Relaxed structures: BaSrTe2

Films of BaSrTe2 were cut with (10-10) or (11-20) faces. Each has the bulk's composition, and bare surfaces. Indices refer to the conventional cell of the ordered crystal (R-3m). On the cubic axes of the simpler crystal in which Sr and Ba aren't told apart, (10-10) is of the type {211} and (11-20) is of the type {110}. The in-plane lattice was held at the bulk's, and all atoms relaxed.

BaSrTe2 (R-3m), relaxed in HSE06:
{"group": "R-3m", "cell": {"a": 4.857, "c": 23.806}, "sites": [["Ba", "3a", 0, 0, 0], ["Sr", "3b", 0, 0, 0.5], ["Te", "6c", 0, 0, 0.2458]]}

BaSrTe2 (R-3m), relaxed in r2SCAN+D3(BJ):
{"group": "R-3m", "cell": {"a": 4.836, "c": 23.719}, "sites": [["Ba", "3a", 0, 0, 0], ["Sr", "3b", 0, 0, 0.5], ["Te", "6c", 0, 0, 0.2457]]}

The (10-10) surface of BaSrTe2 (R-3m), 8.3 Å film, relaxed in HSE06:
24
Lattice="4.8567 0 0 0 23.8062 0 0 0 19.913" pbc="T T F"
Te 0 22.115 5.962
Te 2.428 3.855 6.335
Sr 2.428 20.317 6.393
Ba 2.428 0.728 7.413
Te 2.428 12.567 7.365
Ba 0 14.803 7.895
Sr 0 4.54 8.222
Ba 2.428 9.097 8.253
Te 2.428 17.426 8.253
Sr 0 19.454 9.383
Te 2.428 21.636 9.574
Te 0 1.637 9.872
Te 2.428 6.298 10.041
Te 0 10.106 10.339
Sr 2.428 12.287 10.53
Sr 2.428 3.396 11.691
Te 0 14.315 11.66
Ba 0 22.645 11.66
Ba 2.428 16.938 12.018
Ba 0 7.208 12.5
Te 0 19.175 12.548
Sr 0 11.424 13.52
Te 0 4.08 13.578
Te 2.428 9.627 13.951

The (10-10) surface of BaSrTe2 (R-3m), 8.3 Å film, relaxed in PBEsol:
24
Lattice="4.7897 0 0 0 23.4702 0 0 0 19.913" pbc="T T F"
Te 0 21.822 6.074
Te 2.395 3.878 6.404
Sr 2.395 20.012 6.472
Ba 2.395 0.746 7.423
Te 2.395 12.361 7.394
Ba 0 14.591 7.953
Ba 2.395 8.928 8.223
Sr 0 4.527 8.3
Te 2.395 17.18 8.318
Sr 0 19.232 9.393
Te 2.395 21.4 9.592
Te 0 1.606 9.815
Te 2.395 6.217 10.098
Te 0 9.893 10.321
Sr 2.395 12.061 10.52
Sr 2.395 3.296 11.613
Te 0 14.113 11.595
Ba 0 22.366 11.69
Ba 2.395 16.703 11.96
Ba 0 7.077 12.49
Te 0 18.933 12.519
Sr 0 11.282 13.441
Te 0 3.945 13.509
Te 2.395 9.472 13.839

The (10-10) surface of BaSrTe2 (R-3m), 8.3 Å film, relaxed in r2SCAN:
24
Lattice="4.8666 0 0 0 23.8648 0 0 0 19.913" pbc="T T F"
Te 0 22.189 5.943
Te 2.433 3.903 6.322
Sr 2.433 20.389 6.406
Ba 2.433 0.75 7.385
Te 2.433 12.595 7.36
Ba 0 14.849 7.894
Sr 0 4.569 8.226
Ba 2.433 9.092 8.235
Te 2.433 17.484 8.264
Sr 0 19.522 9.392
Te 2.433 21.714 9.578
Te 0 1.657 9.848
Te 2.433 6.298 10.065
Te 0 10.106 10.335
Sr 2.433 12.298 10.521
Te 0 14.336 11.649
Sr 2.433 3.386 11.687
Ba 0 22.727 11.678
Ba 2.433 16.971 12.019
Ba 0 7.205 12.528
Te 0 19.224 12.553
Sr 0 11.431 13.507
Te 0 4.052 13.591
Te 2.433 9.63 13.97

The (11-20) surface of BaSrTe2 (R-3m), 9.6 Å film, relaxed in HSE06:
16
Lattice="8.4163 0.0009 0 -2.8034 7.9311 0 0 0 20.1842" pbc="T T F"
Te 1.531 1.976 6.412
Te 4.082 5.956 6.412
Ba -1.402 3.966 6.566
Sr 4.208 0 6.803
Ba 0 0 8.707
Sr 2.806 3.966 8.691
Te 5.552 2.014 8.894
Te 0.061 5.918 8.894
Te 1.463 1.953 11.29
Te 4.15 5.979 11.29
Sr 4.208 0 11.493
Ba -1.402 3.966 11.477
Sr 2.806 3.966 13.382
Ba 0 0 13.618
Te 5.483 1.99 13.772
Te 0.129 5.942 13.772

The (11-20) surface of BaSrTe2 (R-3m), 9.6 Å film, relaxed in PBEsol:
16
Lattice="8.2978 0 0 -2.7648 7.8217 0 0 0 20.1842" pbc="T T F"
Te 1.508 1.958 6.465
Te 4.025 5.863 6.465
Ba -1.382 3.911 6.607
Sr 4.149 0 6.827
Ba 0 0 8.734
Sr 2.766 3.911 8.738
Te 5.475 1.982 8.918
Te 0.058 5.839 8.918
Te 1.441 1.929 11.266
Te 4.092 5.893 11.266
Sr 4.149 0 11.446
Ba -1.382 3.911 11.45
Sr 2.766 3.911 13.358
Ba 0 0 13.577
Te 5.407 1.953 13.719
Te 0.126 5.869 13.719

The (11-20) surface of BaSrTe2 (R-3m), 9.6 Å film, relaxed in r2SCAN:
16
Lattice="8.4366 0.002 0 -2.8092 7.9474 0 0 0 20.1842" pbc="T T F"
Te 1.539 1.981 6.41
Te 4.089 5.969 6.41
Ba -1.405 3.974 6.551
Sr 4.218 0.001 6.794
Ba 0 0 8.71
Sr 2.814 3.975 8.697
Te 5.563 2.018 8.893
Te 0.065 5.932 8.893
Te 1.469 1.958 11.291
Te 4.158 5.991 11.291
Sr 4.218 0.001 11.488
Ba -1.405 3.974 11.474
Sr 2.814 3.975 13.39
Ba 0 0 13.633
Te 5.493 1.995 13.775
Te 0.134 5.954 13.775

The (11-20) surface of BaSrTe2 (R-3m), 9.6 Å film, relaxed in r2SCAN+D3(BJ):
16
Lattice="8.3848 0.0026 0 -2.7913 7.8969 0 0 0 20.1842" pbc="T T F"
Te 1.53 1.971 6.412
Te 4.064 5.929 6.412
Ba -1.396 3.948 6.551
Sr 4.192 0.001 6.793
Ba 0 0 8.716
Sr 2.797 3.95 8.711
Te 5.528 2.005 8.903
Te 0.065 5.895 8.903
Te 1.461 1.946 11.281
Te 4.133 5.953 11.281
Sr 4.192 0.001 11.473
Ba -1.396 3.948 11.468
Sr 2.797 3.95 13.391
Ba 0 0 13.633
Te 5.459 1.981 13.772
Te 0.134 5.919 13.772
